NiGaSnSiO6 (R3)

NiGaSnSiO6 was derived from NiGaPb2O6 (R3) by replacing Pb by Si, then rearranging the Ga and Si atoms into a pattern of space group R3, then replacing 50% of the Si by Sn in an ordered pattern.

The geometry is from r2SCAN (VASP, 520 eV cutoff) under symmetry constraints. Single-point runs followed with the hybrid HSE06 (VASP) and optB86b-vdW+SOC (VASP). Values from PBEsol (VASP) follow a separate relaxation.

Computing times, on virtual CPUs of a shared Intel Xeon server
Method | k-points | One run
r2SCAN (VASP) | 8×8×8 | not given
PBEsol (VASP) | 8×8×8 | not given
optB86b-vdW+SOC (VASP) | 8×8×8 | not given
r2SCAN+rVV10 (VASP) | 8×8×8 | not given
HSE06 (VASP) | 4×4×4 | not given
HSE12 (VASP) | 4×4×4 | not given
PBEsol+DMFT (w2dynamics) | 8×8×8 | 8.6 min on 8 CPUs
One run is the wall time to compute the 10-atom cell from scratch, at fixed geometry with those k-points, plus any analysis of its bands, orbitals and charges, which differs between methods. DMFT's k-points and times are for primitive cells, which can have fewer atoms, and one run covers its bands and all the iterations of its loop.

A machine-learned potential finds that this structure, once disturbed, distorts and gains at least 18 meV per atom. r2SCAN tends to overstate a metal's moments. The density of states is a broadened average over interpolated bands, and can be 20% or more from the value at the Fermi level itself. The spins were started parallel, and another order may lie lower. A review of the runs doubts the spin moment per atom from HSE06 (VASP), as the run may have ended in a false, metastable or unconverged electronic or spin state.

The crystal is trigonal (R3). Its primitive cell in POSCAR format:
NiGaSnSiO6
1.0
2.5608 1.4785 4.358
-2.5608 1.4785 4.358
0 -2.957 4.358
O Ni Sn Si Ga
6 1 1 1 1
Direct
0.3286 0.1113 0.7305
0.1113 0.7305 0.3286
0.7305 0.3286 0.1113
0.6598 0.833 0.1995
0.833 0.1995 0.6598
0.1995 0.6598 0.833
0.7821 0.7821 0.7821
0.2648 0.2648 0.2648
0.9914 0.9914 0.9914
0.4906 0.4906 0.4906

Method | Formation energy (eV/atom) | Spin moment per atom (μB) | Volume per atom (Å³) | Density of states within 0.4 eV of E_F (states/eV per atom)
r2SCAN | −1.817 | 0.21 | 9.90 | 0.22
HSE06 | n/a | 0.14 | n/a | n/a
PBEsol | −1.667 | 0.15 | 9.93 | 0.34
optB86b-vdW+SOC | n/a | 0.18 | n/a | 0.34

It has no band gap in r2SCAN. Dynamical mean-field theory (PBEsol+DMFT in w2dynamics; U = 8.9 eV and J = 0.93 eV on Ni d; a static U of 8 eV on O p) describes the paramagnet at 600 K. Such results depend on U and J, and some true Mott insulators stay metals. The paramagnet is a metal whose carriers scatter off the localised d electrons of Ni, so no mass enhancement is given. It has unscreened d moments of up to 1.9 μB.

At 0 K, the machine-learned potential PET-OMat-S finds it unstable, with imaginary vibration in a supercell of 80 atoms (down to 280i cm⁻¹).